Crystal record: Rb2Li2RhO4 (C2/m)

This crystal was derived from K2Li2RhO4 (C2/m) by replacing K by Rb.

VASP relaxed the cell in PBEsol, with PBE PAW potentials (Li_sv, O, Rb_sv, Rh_pv), a 520 eV cutoff, Gaussian smearing of 0.1 eV. A copy was also relaxed with the machine-learned potential SevenNet-l3i5.

Computing times, on virtual CPUs of a shared Intel Xeon server
Method | k-points | One run
PBEsol (VASP) | 10×6×10 | not given
HSE06 (VASP) | 6×3×6 | not given
SevenNet-l3i5 | n/a | under 1 s on 1 CPU
PBEsol+DMFT (w2dynamics) | 10×6×10 | 8.4 min on 8 CPUs
One run is the wall time to compute the 9-atom cell from scratch, at fixed geometry with those k-points, plus any analysis of its bands, orbitals and charges, which differs between methods. DMFT's k-points and times are for primitive cells, which can have fewer atoms, and one run covers its bands and all the iterations of its loop.

Bulk Rb2Li2RhO4 was computed with parallel spins. At its relaxed geometry under PBEsol, one antiparallel start ends about 40 meV per magnetic atom higher, and no other order was tried.

The crystal is monoclinic, C2/m (No. 12), with a = 11.883 Å, b = 3.285 Å, c = 6.104 Å, β = 107.8°. Its sites are Li 4i (0.3250, 0, 0.004); O 4i (0.1798, 0, 0.133), 4i (0.4862, 0, 0.195); Rb 4i (0.1377, 0, 0.558); Rh 2a (0, 0, 0).

Method | Formation energy (eV/atom) | Spin moment per atom (μB) | Volume per atom (Å³)
PBEsol | −1.408 | 0.11 | 12.60
SevenNet-l3i5 | −1.307 | n/a | 13.53

It has no band gap in PBEsol. Dynamical mean-field theory (PBEsol+DMFT in w2dynamics; U = 4.5 eV and J = 0.67 eV on Rh d; a static U of 8 eV on O p) describes the paramagnet at 600 K. Such results depend on U and J, and some true Mott insulators stay metals. The paramagnet is a bad metal, in which d electrons of Rh scatter too strongly to form quasiparticles, so it has no mass enhancement. It has unscreened d moments of up to 0.8 μB.

At 0 K, SevenNet-l3i5 finds no imaginary vibration in a supercell of 18 atoms.